Monoclinic Cs2Pb2BrCl5 from first principles

Cs2Pb2BrCl5 was built from CsPbBr3 (Cmcm) by replacing 83.3% of the Br by Cl in an ordered pattern.

How was it computed?
The geometry is from HSE06 (our DFT code, 420 eV cutoff) under symmetry constraints. Values from r2SCAN (our DFT code) and r2SCAN+SOC (our DFT code) follow a separate relaxation.

Computing times, on virtual CPUs of a shared AMD EPYC server
Method | k-points | One run
HSE06 (our DFT code) | 5×5×2 | 1.7 min on 2 CPUs
r2SCAN (our DFT code) | 6×6×2 | 1.7 min on 1 CPU
r2SCAN+SOC (our DFT code) | 6×6×2 | 1.7 min on 2 CPUs
B3LYP (PySCF) | 3×3×1 | not given
One run is the wall time to compute the 10-atom cell from scratch, at fixed geometry with those k-points, plus any analysis of its bands, orbitals and charges, which differs between methods. Semilocal runs correct the energies, forces and stresses of HSE06 (our DFT code) for a coarse k-mesh, and a single run's time leaves them out.

The formation energy's elemental references include the Br2 molecule. The HSE06 k-mesh is coarse, which can put its gap about 0.05 eV off.

Where are the atoms?
The crystal is monoclinic (Cm). Its primitive cell in POSCAR format:
Cs2Pb2BrCl5
1.0
0.0248 2.2036 -7.4643
-0.0248 2.2036 7.4643
10.9245 0 -0.039
Cl Br Cs Pb
5 1 2 2
Direct
0.0622 0.9378 0.2468
0.9377 0.0623 0.7488
0.3677 0.6323 0.4511
0.3753 0.6247 0.049
0.6287 0.3713 0.9534
0.6294 0.3706 0.5497
0.7447 0.2553 0.2456
0.259 0.741 0.7575
0.0019 0.9981 0.0003
0.9935 0.0065 0.4977

What does the calculation predict?
Property | Method and value
Band gap (eV) | HSE06 gives 4.05, r2SCAN gives 3.56, r2SCAN+SOC gives 2.78
Formation energy (eV/atom) | HSE06 gives −1.591, r2SCAN gives −1.746, r2SCAN+SOC gives −1.683
Volume per atom (Å³) | HSE06 gives 35.94, r2SCAN gives 35.07, r2SCAN+SOC gives 34.99
Harmonic-mean electron mass (m_e) | r2SCAN gives 0.806
Harmonic-mean hole mass (m_e) | r2SCAN gives 0.85

In HSE06 the gap is indirect.

What is known of its stability?
At 0 K, HSE06 finds no imaginary vibration at the zone centre.